Relaxed structures: Sr3Pt4Ga7

One point defect at a time was put into Sr3Pt4Ga7: Ga vacancy (5-fold site); Pt vacancy (5-fold site). The perfect cell has 28 atoms. Its lattice was held, and the atoms relaxed.

Sr3Pt4Ga7 (P-1), relaxed in r2SCAN:
{"group": "P-1", "cell": {"a": 4.369, "b": 8.368, "c": 8.63, "alpha": 67.54, "beta": 75.34, "gamma": 74.87}, "sites": [["Ga", "1g", 0, 0.5, 0.5], ["Ga", "2i", 0.1562, 0.1169, 0.5703], ["Ga", "2i", 0.3233, 0.3255, 0.0284], ["Ga", "2i", 0.4992, 0.2919, 0.7109], ["Pt", "2i", 0.1208, 0.6047, 0.1526], ["Pt", "2i", 0.3436, 0.0226, 0.2903], ["Sr", "1a", 0, 0, 0], ["Sr", "2i", 0.3061, 0.6875, 0.7004]]}

A neutral Ga vacancy (5-fold site) in Sr3Pt4Ga7 (P-1), 28-atom cell, relaxed in r2SCAN:
27
Lattice="8.0776 -2.1845 0.0108 2.8147 2.1845 7.8602 0 -8.738 0" pbc="T T T"
Ga 2.47 -6.568 0.169
Ga 2.7 -2.172 0.217
Pt 5.313 -2.09 1.324
Pt 5.503 -6.697 1.533
Sr 3.431 -4.419 2.139
Ga 6.523 -4.336 2.118
Pt 0.976 -2.21 2.235
Sr 3.322 -8.698 2.308
Pt 0.982 -6.531 2.292
Ga 6.572 -8.831 2.426
Ga 8.25 -2.218 3.32
Ga 8.386 -6.53 3.462
Ga 5.379 -2.237 3.971
Ga 5.442 -6.484 4.089
Ga 2.542 -6.411 4.424
Ga 2.538 -2.316 4.392
Pt 2.015 0.001 5.149
Ga 4.326 -4.38 5.502
Ga 4.493 0.038 5.52
Pt 9.824 -6.536 5.655
Sr 7.592 -4.144 5.783
Sr 7.642 -0.208 5.754
Pt 5.393 -2.182 6.616
Pt 5.636 -6.538 6.666
Ga 8.192 -6.521 7.695
Sr 10.859 -0.072 7.803
Sr 10.844 -4.302 7.858

A neutral Ga vacancy (5-fold site) in Sr3Pt4Ga7 (P-1), 28-atom cell, relaxed in PBEsol:
27
Lattice="7.9931 -2.1782 -0.0006 2.7743 2.1782 7.7798 0 -8.7128 0" pbc="T T T"
Sr 7.939 -6.514 0.012
Ga 2.651 -6.542 0.238
Ga 2.683 -2.167 0.217
Pt 5.262 -2.076 1.329
Pt 5.254 -6.64 1.357
Ga 6.402 -4.358 2.039
Sr 3.344 -4.347 2.179
Pt 0.935 -2.208 2.213
Sr 3.268 -8.72 2.322
Pt 0.991 -6.512 2.275
Ga 6.477 -8.709 2.384
Ga 8.123 -2.2 3.258
Ga 8.241 -6.517 3.44
Ga 5.336 -2.226 3.937
Ga 5.438 -6.468 3.957
Ga 2.561 -6.405 4.381
Ga 2.516 -2.307 4.38
Pt 1.97 0.003 5.107
Ga 4.304 -4.384 5.513
Ga 4.449 0.039 5.457
Pt 9.723 -6.538 5.591
Sr 7.518 -4.146 5.666
Sr 7.565 -0.234 5.682
Pt 5.566 -6.523 6.557
Pt 5.342 -2.183 6.559
Ga 8.055 -6.532 7.577
Sr 2.773 2.146 7.737

A neutral Pt vacancy (5-fold site) in Sr3Pt4Ga7 (P-1), 28-atom cell, relaxed in r2SCAN:
27
Lattice="8.0776 -2.1845 0.0108 2.8147 2.1845 7.8602 0 -8.738 0" pbc="T T T"
Sr 0.027 -4.411 0.003
Ga 2.708 -6.54 0.241
Ga 2.506 -2.189 0.154
Pt 5.286 -6.559 1.13
Pt 5.593 -2.17 1.454
Ga 6.566 -8.555 2.225
Pt 1.03 -6.578 2.322
Ga 6.532 -4.553 2.26
Pt 0.972 -2.169 2.33
Sr 3.339 -0.051 2.337
Sr 3.337 -4.327 2.392
Ga 7.894 -2.169 3.051
Ga 8.368 -6.562 3.424
Ga 5.485 -6.559 3.984
Ga 5.366 -2.196 4.082
Ga 2.654 -6.566 4.455
Ga 2.657 -2.196 4.535
Sr 7.66 -4.282 5.53
Sr 7.589 -0.059 5.481
Ga 4.233 0.036 5.495
Pt 9.945 -6.581 5.587
Ga 4.429 -4.402 5.566
Pt 5.688 -6.552 6.701
Pt 5.628 -2.171 6.695
Ga 8.196 -6.616 7.622
Sr 2.848 -6.536 7.738
Ga 8.003 -2.08 7.795

A neutral Pt vacancy (5-fold site) in Sr3Pt4Ga7 (P-1), 28-atom cell, relaxed in PBEsol:
27
Lattice="7.9931 -2.1782 -0.0006 2.7743 2.1782 7.7798 0 -8.7128 0" pbc="T T T"
Sr 8.005 -6.562 0.051
Ga 2.695 -6.512 0.233
Ga 2.642 -2.191 0.207
Pt 5.22 -6.544 1.187
Pt 5.322 -2.169 1.265
Ga 6.469 -8.648 2.21
Ga 6.44 -4.425 2.23
Pt 1.026 -6.551 2.293
Pt 0.98 -2.165 2.302
Sr 3.292 -0.023 2.323
Sr 3.283 -4.334 2.404
Ga 7.987 -2.162 3.126
Ga 8.26 -6.544 3.38
Ga 5.461 -6.542 3.893
Ga 5.385 -2.182 3.905
Ga 2.626 -6.559 4.447
Ga 2.658 -2.158 4.523
Sr 7.543 -4.293 5.436
Sr 7.503 -0.051 5.432
Pt 9.825 -6.546 5.544
Ga 4.373 -4.388 5.515
Ga 4.227 0.033 5.454
Pt 5.485 -2.159 6.535
Pt 5.569 -6.54 6.584
Ga 8.07 -6.548 7.518
Sr 2.789 -6.529 7.722
Ga 7.836 -2.153 7.667
